Tetragonal La3Sn from first principles

The starting structure is a calculated one from the Alexandria database (agm001280649).

How was it computed?
Structure relaxed by PBEsol in our DFT code. Relaxed separately: the machine-learned potential PET-OMAD-S.

Computing times, on virtual CPUs of a shared AMD EPYC server
Method | k-points | One run
PBEsol (our DFT code) | 10×10×10 | 40 s on 1 CPU
r2SCAN (our DFT code) | 10×10×10 | 46 s on 1 CPU
HSE06 (our DFT code) | 8×8×8 | 75 s on 6 CPUs
PET-OMAD-S | n/a | under 1 s on 1 CPU
One run is the wall time to compute the 4-atom cell from scratch, at fixed geometry with those k-points, plus any analysis of its bands, orbitals and charges, which differs between methods.

The plasma energy is the unscreened one, from the bands' slopes on the Fermi surface, which was sampled on a fine grid of its own, and not on the k-mesh. It is not the plasmon's energy, which is shifted by transitions between bands. Among metals that have been measured, Drude fits to optical data mostly come within 10% of such values for simple and noble metals. They are up to about 40% lower for transition metals and their compounds, and lower still for strongly correlated ones. The mean over directions is a root mean square. The resistivity is only the part that phonons cause in a perfect, ordered crystal, by the Boltzmann equation with harmonic phonons and no thermal expansion. In tests, half of 74 compounds measured 1.1 to 2 times r2SCAN's value, or 1.2 to 2.1 times PBEsol's, in part from their defects. A quarter measured more, carbides often several times as much, and a few about a third less than was computed. With a mean free path under about 3 nm a real metal's resistivity begins to saturate. That is left out, and may be why PBEsol puts titanium's and vanadium's about 25% high. The mean over directions is the inverse of the mean conductivity, and is near a polycrystal's value.

Where are the atoms?
The crystal is tetragonal, I4/mmm (No. 139), with a = 4.878 Å, c = 10.149 Å. Its sites are Sn 2b (0, 0, 1/2); La 2a (0, 0, 0), 4d (0, 1/2, 1/4).

What does the calculation predict?
Formation energy (eV/atom): PBEsol gives −0.494, PET-OMAD-S gives −0.573
Volume per atom (Å³): PBEsol gives 30.19, PET-OMAD-S gives 30.08
Resistivity from phonons at 300 K (mean over directions), in μΩ cm: PBEsol gives 72.4
Drude plasma energy (mean over directions), in eV: PBEsol gives 4.48

It has no band gap in PBEsol, and the states at the Fermi level are mainly La d. It has none in HSE06 either. BEEF-vdW in the program VASP disagrees on the volume per atom, giving 32.62 Å³.

What is known of its stability?
At 0 K, PBEsol finds no imaginary vibration in a supercell of 256 atoms, though r2SCAN in our DFT code finds an imaginary vibration in a supercell of 256 atoms, which may only come from too few k-points.